Relaxed structures: BaSrZr2O6

Hydrostatic pressure was applied to BaSrZr2O6. The atoms and the lattice relaxed at each pressure.

BaSrZr2O6 (R3m), unstable to distortion according to a learned potential, relaxed in r2SCAN:
{"group": "R3m", "cell": {"a": 5.907, "c": 14.487}, "sites": [["Ba", "3a", 0, 0, 0.4985], ["O", "9b", 0.1672, 0.3344, 0.329], ["O", "9b", 0.1687, 0.3374, 0.8276], ["Sr", "3a", 0, 0, 0.0043], ["Zr", "3a", 0, 0, 0.2479], ["Zr", "3a", 0, 0, 0.7477]]}

BaSrZr2O6 (R3m), at 5 GPa, relaxed in PBEsol:
{"group": "R3m", "cell": {"a": 5.819, "c": 14.285}, "sites": [["Ba", "3a", 0, 0, 0.5004], ["O", "9b", 0.0028, 0.5014, 0.005], ["O", "9b", 0.0067, 0.5033, 0.5069], ["Sr", "3a", 0, 0, 0.9928], ["Zr", "3a", 0, 0, 0.2515], ["Zr", "3a", 0, 0, 0.7513]]}

BaSrZr2O6 (R3m), at 10 GPa, relaxed in PBEsol (doubtful: the cell's symmetry or starting geometry may have kept it from a lower structure):
{"group": "R3m", "cell": {"a": 5.772, "c": 14.139}, "sites": [["Ba", "3a", 0, 0, 0.4972], ["O", "9b", 0.1669, 0.3338, 0.3299], ["O", "9b", 0.1672, 0.3344, 0.8296], ["Sr", "3a", 0, 0, 0.9984], ["Zr", "3a", 0, 0, 0.2471], ["Zr", "3a", 0, 0, 0.7471]]}

BaSrZr2O6 (started in R3m), at 10 GPa, relaxed in r2SCAN:
{"group": "Fm-3m", "cell": {"a": 8.205}, "sites": [["Ba", "4b", 0, 0, 0.5], ["O", "24d", 0, 0.25, 0.25], ["Sr", "4a", 0, 0, 0], ["Zr", "8c", 0.25, 0.25, 0.25]]}

BaSrZr2O6 (R3m), at 15 GPa, relaxed in PBEsol (doubtful: the cell's symmetry or starting geometry may have kept it from a lower structure):
{"group": "R3m", "cell": {"a": 5.728, "c": 14.031}, "sites": [["Ba", "3a", 0, 0, 0.4971], ["O", "9b", 0.1669, 0.3338, 0.3299], ["O", "9b", 0.1672, 0.3343, 0.8297], ["Sr", "3a", 0, 0, 0.9981], ["Zr", "3a", 0, 0, 0.2471], ["Zr", "3a", 0, 0, 0.7471]]}

BaSrZr2O6 (started in R3m), at 15 GPa, relaxed in r2SCAN:
{"group": "Fm-3m", "cell": {"a": 8.142}, "sites": [["Ba", "4b", 0, 0, 0.5], ["O", "24d", 0, 0.25, 0.25], ["Sr", "4a", 0, 0, 0], ["Zr", "8c", 0.25, 0.25, 0.25]]}

BaSrZr2O6 (R3m), at 20 GPa, relaxed in PBEsol (doubtful: the cell's symmetry or starting geometry may have kept it from a lower structure):
{"group": "R3m", "cell": {"a": 5.688, "c": 13.932}, "sites": [["Ba", "3a", 0, 0, 0.4971], ["O", "9b", 0.167, 0.3339, 0.3299], ["O", "9b", 0.1672, 0.3344, 0.8297], ["Sr", "3a", 0, 0, 0.9979], ["Zr", "3a", 0, 0, 0.2472], ["Zr", "3a", 0, 0, 0.7472]]}

BaSrZr2O6 (started in R3m), at 20 GPa, relaxed in r2SCAN:
{"group": "Fm-3m", "cell": {"a": 8.085}, "sites": [["Ba", "4b", 0, 0, 0.5], ["O", "24d", 0, 0.25, 0.25], ["Sr", "4a", 0, 0, 0], ["Zr", "8c", 0.25, 0.25, 0.25]]}
